Relaxed structures: NbSeTe

In NbSeTe, one Se atom in 8 was replaced by S or Sb. All runs used one cell of 24 atoms, in which the atoms and the lattice relaxed.

S substituting for Se in NbSeTe (P-3m1), 1 in 8, relaxed in PBE+D3(BJ) (VASP):
{"group": "P3m1", "cell": {"a": 7.056, "c": 12.971}, "sites": [["Nb", "1a", 0, 0, 0.7308], ["Nb", "1b", "1/3", "2/3", 0.2732], ["Nb", "3d", 0.3178, 0.1589, 0.2711], ["Nb", "3d", 0.5057, 0.0115, 0.7295], ["S", "1a", 0, 0, 0.3843], ["Se", "1b", "1/3", "2/3", 0.6121], ["Se", "3d", 0.329, 0.1645, 0.6061], ["Se", "3d", 0.5021, 0.0043, 0.3917], ["Te", "1a", 0, 0, 0.1163], ["Te", "1b", "1/3", "2/3", 0.874], ["Te", "3d", 0.0009, 0.5004, 0.1251], ["Te", "3d", 0.3343, 0.1672, 0.8796]]}

Sb substituting for Se in NbSeTe (P-3m1), 1 in 8, relaxed in PBE+D3(BJ) (VASP):
{"group": "P3m1", "cell": {"a": 7.12, "c": 12.88}, "sites": [["Nb", "1a", 0, 0, 0.7295], ["Nb", "1b", "1/3", "2/3", 0.2652], ["Nb", "3d", 0.0092, 0.5046, 0.7303], ["Nb", "3d", 0.3579, 0.1789, 0.2697], ["Sb", "1a", 0, 0, 0.4013], ["Se", "1b", "1/3", "2/3", 0.604], ["Se", "3d", 0.0062, 0.5031, 0.3924], ["Se", "3d", 0.3367, 0.1684, 0.6089], ["Te", "1a", 0, 0, 0.1349], ["Te", "1b", "1/3", "2/3", 0.8811], ["Te", "3d", 0.3323, 0.1661, 0.8768], ["Te", "3d", 0.5004, 0.0008, 0.1165]]}
